Crystal record: NiPbO3 (R3c)

The starting structure is Materials Project mp-1078668.

Method
VASP relaxed the atoms and the lattice in PBE+U, with PBE PAW potentials (O, Ni_pv, Pb_d), a 520 eV cutoff, Gaussian smearing of 0.05 eV, U = 6.2 eV on Ni d and 5×5×5 k-points along the computed cell's own vectors. r2SCAN was run once at that geometry, with no U, from the same starting spins. The spins are collinear and spin–orbit coupling is left out, so no moment has an orbital part. An atom's moment is the part within a sphere round it, so the atoms' moments needn't add up to the cell's. In a test, such moments on V to Ni lay typically 0.2 to 0.4 μB from measured ordered moments. In a test, a search of spin orders like the one below ended with antiparallel spins for three in four known antiferromagnets, and with parallel ones for seven in eight ferromagnets.

Computing times, on virtual CPUs of a shared Intel Xeon server
Method | k-points | Work | Runs | Total CPU time
PBE+U (VASP) | 5×5×5 | 1 cell of 10 atoms, relaxed | 7 | 72 min
r2SCAN (VASP) | 5×5×5 | 1 cell of 10 atoms, fixed geometry | 1 | 7.8 min
A total includes any relaxation, mostly from another method's geometry, and further runs for band edges, spin states, other properties or references, whose cells and meshes can differ.

The PBE+U formation energy is against the pure elements, each relaxed by the same method but with no U on Ni. It includes the fitted corrections of Wang et al. (2021) that the Materials Project uses: −0.687 eV for each O and −2.541 eV for each Ni. In a test on known compounds, such values lay typically 0.05 eV per atom from measured enthalpies, and over 0.18 in one case of ten. It doesn't show whether the crystal is stable against other compounds.

Structure
The crystal is trigonal (R3c). Its 10-atom cell in fractional coordinates:
a, b, c = 5.736, 5.736, 5.736 Å; α, β, γ = 56.61°, 56.61°, 56.61°
O 0.7859 0.3794 0.125
O 0.125 0.7859 0.3794
O 0.3794 0.125 0.7859
O 0.8794 0.2859 0.625
O 0.625 0.8794 0.2859
O 0.2859 0.625 0.8794
Ni 0.9996 0.9996 0.9996
Ni 0.4996 0.4996 0.4996
Pb 0.211 0.211 0.211
Pb 0.711 0.711 0.711

Spin moments in μB, in the same order of atoms:
PBE+U: 0.00 0.00 0.00 0.00 0.00 0.00 1.76 −1.76 0.00 0.00
r2SCAN: 0.00 0.00 0.00 0.00 0.00 0.00 1.62 −1.62 0.00 0.00

Results
Property | Method and value
Net spin moment of the 10-atom cell | PBE+U gives 0.00 μB, r2SCAN gives 0.00 μB
Formation energy | PBE+U gives −1.293 eV/atom
Volume | PBE+U gives 12.30 Å³ per atom

In PBE+U the state given has antiparallel spins that cancel, and a gap at the computed k-points. Its spins started with sizes of 3 μB on Ni. The crystal was first relaxed from a start with parallel spins, and two other patterns of signs were then tried at that geometry. The lower lay 30 meV per atom of Ni below the first state, so it was relaxed in its turn and is the one given. The first had parallel spins, with a net moment of 3.99 μB for this cell. An order that wasn't tried may lie lower. The relaxation kept the symmetry of the atoms and their starting spins. Any distortions of under 0.02 Å were then averaged out.

Experiment
The measured lattice constant a is 5.363 Å (quoted by Hao et al., 2012), while PBE+U gives 5.440 Å. The measured lattice constant c is 14.09 Å (quoted by Hao et al., 2012), while PBE+U gives 14.399 Å.